Relaxed structures: MnFe3N4

One point defect at a time was put into MnFe3N4: Fe-on-Mn antisite; Mn-on-Fe antisite (site 2 of 2); B interstitial. The perfect cell has 32 atoms. Its lattice was held, and the atoms relaxed.

MnFe3N4 (I-42m), relaxed in r2SCAN:
{"group": "I-42m", "cell": {"a": 4.197, "c": 8.434}, "sites": [["Fe", "2b", 0, 0, 0.5], ["Fe", "4d", 0, 0.5, 0.25], ["Mn", "2a", 0, 0, 0], ["N", "8i", 0.2482, 0.2482, 0.8754]]}

MnFe3N4 (I-42m), relaxed in PBEsol:
{"group": "I-42m", "cell": {"a": 4.161, "c": 8.457}, "sites": [["Fe", "2b", 0, 0, 0.5], ["Fe", "4d", 0, 0.5, 0.25], ["Mn", "2a", 0, 0, 0], ["N", "8i", 0.2486, 0.2486, 0.8749]]}

A neutral Fe-on-Mn antisite in MnFe3N4 (I-42m), 32-atom cell, relaxed in r2SCAN:
{"group": "I-4m2", "cell": {"a": 5.936, "c": 16.868}, "sites": [["Fe", "2a", 0, 0, 0], ["Fe", "4e", 0, 0, 0.2497], ["Fe", "4f", 0, 0.5, 0.0005], ["Fe", "16j", 0.2478, 0.2494, 0.8754], ["Mn", "2b", 0, 0, 0.5], ["Mn", "2c", 0, 0.5, 0.25], ["Mn", "2d", 0, 0.5, 0.75], ["N", "8i", 0, 0.247, 0.4375], ["N", "8i", 0, 0.2513, 0.9379], ["N", "8i", 0, 0.2515, 0.6875], ["N", "8i", 0, 0.2522, 0.1877]]}

A neutral Fe-on-Mn antisite in MnFe3N4 (I-42m), 32-atom cell, relaxed in PBEsol:
{"group": "I-4m2", "cell": {"a": 5.884, "c": 16.914}, "sites": [["Fe", "2a", 0, 0, 0], ["Fe", "4e", 0, 0, 0.2494], ["Fe", "4f", 0, 0.5, 0.0004], ["Fe", "16j", 0.2475, 0.25, 0.8752], ["Mn", "2b", 0, 0, 0.5], ["Mn", "2c", 0, 0.5, 0.25], ["Mn", "2d", 0, 0.5, 0.75], ["N", "8i", 0, 0.2473, 0.4372], ["N", "8i", 0, 0.2506, 0.6875], ["N", "8i", 0, 0.2512, 0.9379], ["N", "8i", 0, 0.2522, 0.1874]]}

A neutral Mn-on-Fe antisite (site 2 of 2) in MnFe3N4 (I-42m), 32-atom cell, spin-polarized, relaxed in r2SCAN (doubtful):
{"group": "I-4", "cell": {"a": 5.936, "c": 16.868}, "sites": [["Fe", "2a", 0, 0, 0], ["Fe", "2b", 0, 0, 0.5], ["Fe", "2c", 0, 0.5, 0.25], ["Fe", "4e", 0, 0, 0.251], ["Fe", "4f", 0, 0.5, 0.0024], ["Fe", "8g", 0.2444, 0.7505, 0.1235], ["Mn", "2d", 0, 0.5, 0.75], ["Mn", "8g", 0.2434, 0.2499, 0.1244], ["N", "8g", 0.0042, 0.7525, 0.6854], ["N", "8g", 0.005, 0.2521, 0.9397], ["N", "8g", 0.0056, 0.2474, 0.439], ["N", "8g", 0.0083, 0.7513, 0.1901]]}

A neutral Mn-on-Fe antisite (site 2 of 2) in MnFe3N4 (I-42m), 32-atom cell, spin-polarized, relaxed in PBEsol:
{"group": "I-4", "cell": {"a": 5.884, "c": 16.914}, "sites": [["Fe", "2a", 0, 0, 0], ["Fe", "2b", 0, 0, 0.5], ["Fe", "2c", 0, 0.5, 0.25], ["Fe", "4e", 0, 0, 0.2496], ["Fe", "4f", 0, 0.5, 0.0009], ["Fe", "8g", 0.2481, 0.7505, 0.1246], ["Mn", "2d", 0, 0.5, 0.75], ["Mn", "8g", 0.2482, 0.2499, 0.1245], ["N", "8g", 0.0012, 0.7513, 0.4375], ["N", "8g", 0.0014, 0.2507, 0.6871], ["N", "8g", 0.0015, 0.2496, 0.1875], ["N", "8g", 0.0017, 0.7494, 0.9376]]}

A neutral B interstitial in MnFe3N4 (I-42m), 32-atom cell, relaxed in r2SCAN:
33
Lattice="4.1972 -4.1972 0 -4.1972 -4.1972 0 -4.1972 0 -8.4341" pbc="T T T"
Mn -4.244 -4.167 -8.382
N -1.201 -3.288 -7.559
N -5.257 -3.053 -7.398
N -3.106 -0.935 -7.389
N -3.35 -5.377 -7.282
Fe -2.311 -4.164 -6.351
Fe -0.045 -4.047 -6.377
Fe -6.145 -4.102 -6.261
Fe -4.151 -2.142 -6.313
B -3.846 -5.867 -5.976
N -5.08 -5.327 -5.365
N -3.218 -7.102 -5.345
N -1.016 -5.124 -5.263
N -3.066 -3.031 -5.2
Fe -4.163 -4.133 -4.256
Mn -2.055 -6.147 -4.193
Mn -2.052 -1.977 -4.195
Fe 0.063 -4.086 -4.06
N -1.069 -7.292 -3.238
N -3.147 -5.177 -3.148
N 1.079 -5.214 -3.116
N -1.07 -3.044 -3.142
Fe -0.07 -6.266 -2.158
Fe -2.077 -4.17 -2.109
Fe 2.099 -4.083 -2.137
Fe 0.03 -2.042 -2.092
N -3.162 -3.084 -1.105
N -1.154 -1.057 -1.101
N -1.038 -5.214 -1.044
N 0.996 -3.153 -1.03
Mn -4.233 -4.198 -0.209
Fe -2.142 -6.269 -0.037
Fe 2.044 -6.276 -0.006

A neutral B interstitial in MnFe3N4 (I-42m), 32-atom cell, relaxed in PBEsol:
33
Lattice="4.1609 -4.1609 0 -4.1609 -4.1609 0 -4.1609 0 -8.457" pbc="T T T"
Mn -4.219 -4.134 -8.379
N -1.199 -3.269 -7.588
N -5.229 -3.01 -7.411
N -3.078 -0.918 -7.403
N -3.335 -5.358 -7.31
Fe -2.31 -4.14 -6.389
Fe -0.039 -3.995 -6.392
Fe -6.07 -4.082 -6.269
Fe -4.108 -2.124 -6.327
B -3.796 -5.837 -5.982
N -5.036 -5.308 -5.371
N -3.156 -7.066 -5.342
N -1.002 -5.063 -5.283
N -3.015 -3.001 -5.212
Fe -4.123 -4.104 -4.295
Mn -2.04 -6.074 -4.207
Mn -2.04 -1.947 -4.194
Fe 0.068 -4.039 -4.058
N -1.06 -7.237 -3.281
N -3.125 -5.115 -3.154
N 1.061 -5.166 -3.101
N -1.067 -3.006 -3.143
Fe -0.092 -6.22 -2.178
Fe -2.049 -4.138 -2.101
Fe 2.078 -4.025 -2.146
Fe 0.043 -2.026 -2.089
N -3.139 -3.046 -1.125
N -1.154 -1.044 -1.125
N -1.018 -5.173 -1.044
N 0.978 -3.137 -1.025
Mn -4.194 -4.163 -0.226
Fe 2.021 -6.212 -0.014
Fe 2.032 -2.05 -0.036
